Relaxed structures: SrCu2As2

The amount of S in SrCu2As2 was varied, by putting it in place of one As atom in cells of 30, 15 and 10 atoms. In each cell the atoms and the lattice relaxed.

SrCu2As2 (P-3m1), relaxed in PBEsol (GPAW):
{"group": "P-3m1", "cell": {"a": 4.026, "c": 7.186}, "sites": [["As", "2d", "1/3", "2/3", 0.2839], ["Cu", "2d", "1/3", "2/3", 0.6163], ["Sr", "1a", 0, 0, 0]]}

SrCu2As2 (P-3m1), relaxed in LDA (VASP):
{"group": "P-3m1", "cell": {"a": 3.983, "c": 7.085}, "sites": [["As", "2d", "1/3", "2/3", 0.2844], ["Cu", "2d", "1/3", "2/3", 0.6178], ["Sr", "1a", 0, 0, 0]]}

S substituting for As in SrCu2As2 (P-3m1), 8.33% S, relaxed in r2SCAN (VASP):
{"group": "P31m", "cell": {"a": 7.051, "c": 14.28}, "sites": [["As", "1a", 0, 0, 0.143], ["As", "2b", "1/3", "2/3", 0.1432], ["As", "2b", "1/3", "2/3", 0.6427], ["As", "3c", 0, 0.3325, 0.8547], ["As", "3c", 0, 0.3341, 0.3591], ["Cu", "1a", 0, 0, 0.3104], ["Cu", "1a", 0, 0, 0.8121], ["Cu", "2b", "1/3", "2/3", 0.3106], ["Cu", "2b", "1/3", "2/3", 0.8106], ["Cu", "3c", 0, 0.333, 0.1915], ["Cu", "3c", 0, 0.3336, 0.6862], ["S", "1a", 0, 0, 0.638], ["Sr", "3c", 0, 0.6656, 0.999], ["Sr", "3c", 0, 0.6731, 0.5036]]}

S substituting for As in SrCu2As2 (P-3m1), 8.33% S, relaxed in PBEsol (GPAW):
{"group": "P31m", "cell": {"a": 6.999, "c": 14.155}, "sites": [["As", "1a", 0, 0, 0.1425], ["As", "2b", "1/3", "2/3", 0.143], ["As", "2b", "1/3", "2/3", 0.6425], ["As", "3c", 0, 0.3324, 0.8552], ["As", "3c", 0, 0.3341, 0.3597], ["Cu", "1a", 0, 0, 0.3115], ["Cu", "1a", 0, 0, 0.8101], ["Cu", "2b", "1/3", "2/3", 0.3119], ["Cu", "2b", "1/3", "2/3", 0.8116], ["Cu", "3c", 0, 0.3288, 0.685], ["Cu", "3c", 0, 0.3329, 0.1908], ["S", "1a", 0, 0, 0.6383], ["Sr", "3c", 0, 0.6656, 0.9989], ["Sr", "3c", 0, 0.6728, 0.5037]]}

S substituting for As in SrCu2As2 (P-3m1), 16.7% S, relaxed in r2SCAN (VASP):
{"group": "P31m", "cell": {"a": 7.064, "c": 7.061}, "sites": [["As", "2b", "1/3", "2/3", 0.2868], ["As", "3c", 0, 0.3331, 0.713], ["Cu", "1a", 0, 0, 0.6266], ["Cu", "2b", "1/3", "2/3", 0.6266], ["Cu", "3c", 0, 0.3336, 0.3725], ["S", "1a", 0, 0, 0.2758], ["Sr", "3c", 0, 0.6723, 0.0049]]}

S substituting for As in SrCu2As2 (P-3m1), 16.7% S, relaxed in PBEsol (GPAW):
{"group": "P31m", "cell": {"a": 6.997, "c": 7.022}, "sites": [["As", "2b", "1/3", "2/3", 0.286], ["As", "3c", 0, 0.333, 0.7148], ["Cu", "1a", 0, 0, 0.6216], ["Cu", "2b", "1/3", "2/3", 0.6266], ["Cu", "3c", 0, 0.3284, 0.3722], ["S", "1a", 0, 0, 0.2765], ["Sr", "3c", 0, 0.6718, 0.0052]]}

S substituting for As in SrCu2As2 (P-3m1), 25% S, relaxed in r2SCAN (VASP):
10
Lattice="2.0126 -3.4859 0 2.0126 3.4859 0 0 0 14.3577" pbc="T T T"
Sr 0 0 0.03
As 2.013 1.162 2.09
Cu 2.013 -1.162 2.767
Cu 2.013 1.162 4.489
S 2.013 -1.162 5.25
Sr 0 0 7.074
As 2.013 1.162 9.16
Cu 2.013 -1.162 9.904
Cu 2.013 1.162 11.548
As 2.013 -1.162 12.297

S substituting for As in SrCu2As2 (P-3m1), 25% S, relaxed in PBEsol (GPAW):
10
Lattice="1.9931 -3.4521 0 1.9931 3.4521 0 0 0 14.2783" pbc="T T T"
Sr 0 0 0.032
As 1.993 1.151 2.073
Cu 1.993 -1.151 2.789
Cu 1.993 1.151 4.482
S 1.993 -1.151 5.207
Sr 0 0 7.025
As 1.993 1.151 9.085
Cu 1.993 -1.151 9.851
Cu 1.993 1.151 11.467
As 1.993 -1.151 12.241

S substituting for As in SrCu2As2 (P-3m1), 25% S, relaxed in LDA (VASP):
10
Lattice="1.9685 -3.4096 0 1.9685 3.4096 0 0 0 14.1168" pbc="T T T"
Sr 0 0 0.032
As 1.969 1.137 2.051
Cu 1.969 -1.137 2.767
Cu 1.969 1.137 4.439
S 1.969 -1.137 5.137
Sr 0 0 6.944
As 1.969 1.137 8.982
Cu 1.969 -1.137 9.739
Cu 1.969 1.137 11.335
As 1.969 -1.137 12.101
